Monoclinic Ag3Ga2BiSe6 from first principles

Ag3Ga2BiSe6 was built from AgInSe2 (R-3m) by replacing 66.7% of the In by Ga in an ordered pattern, then replacing In by Bi.

Method
We optimised the atoms and lattice with plane-wave r2SCAN in VASP, keeping the symmetry. For comparison we relaxed it with PBEsol (VASP) and the machine-learned potential PET-OMAD-S.

Computing times, on virtual CPUs of a shared Intel Xeon server
Method | k-points | One run
r2SCAN (VASP) | 6×6×5 | not given
r2SCAN (GPAW) | 6×6×5 | 8.4 min on 8 CPUs
PBEsol (VASP) | 6×6×5 | not given
HSE06 (VASP) | 6×6×6 | not given
PET-OMAD-S | n/a | under 1 s on 1 CPU
One run is the wall time to compute the 12-atom cell from scratch, at fixed geometry with those k-points, plus any analysis of its bands, orbitals and charges, which differs between methods. HSE06 (VASP) takes its exact exchange from every second k-point along each axis.

A machine-learned potential finds that this structure, once disturbed, distorts and gains at least 6 meV per atom. The density of states is a broadened average over interpolated bands, and can be 20% or more from the value at the Fermi level itself.

Properties
Method | Formation energy (eV/atom) | Volume per atom (Å³) | Bulk modulus (GPa) | Density of states within 0.4 eV of E_F (states/eV per atom)
r2SCAN | −0.343 | 21.81 | n/a | 0.10
PBEsol | −0.275 | 21.00 | n/a | 0.23
PET-OMAD-S | −0.262 | 20.99 | 68 | n/a

It has no band gap in r2SCAN. GAM in the program VASP has no result, as its relaxation didn't settle in 14 steps.

Stability
At 0 K, PET-OMAD-S finds no imaginary vibration at the zone centre.

Structure
The crystal is monoclinic (C2/m). Its primitive cell in POSCAR format:
Ag3Ga2BiSe6
1.0
6.772 0 0.0039
-3.386 -5.8633 -0.0019
2.2697 0 -6.5904
Se Ag Ga Bi
6 3 2 1
Direct
0.6095 0.6971 0.2651
0.88 0.3333 0.2675
0.2457 0.9696 0.2651
0.0876 0.6971 0.7349
0.4534 0.3333 0.7325
0.7238 0.9696 0.7349
0.0143 0.0286 0
0.319 0.6381 0
0.6667 0.3333 0
0.4952 0.9904 0.5
0.8381 0.6763 0.5
0.1667 0.3333 0.5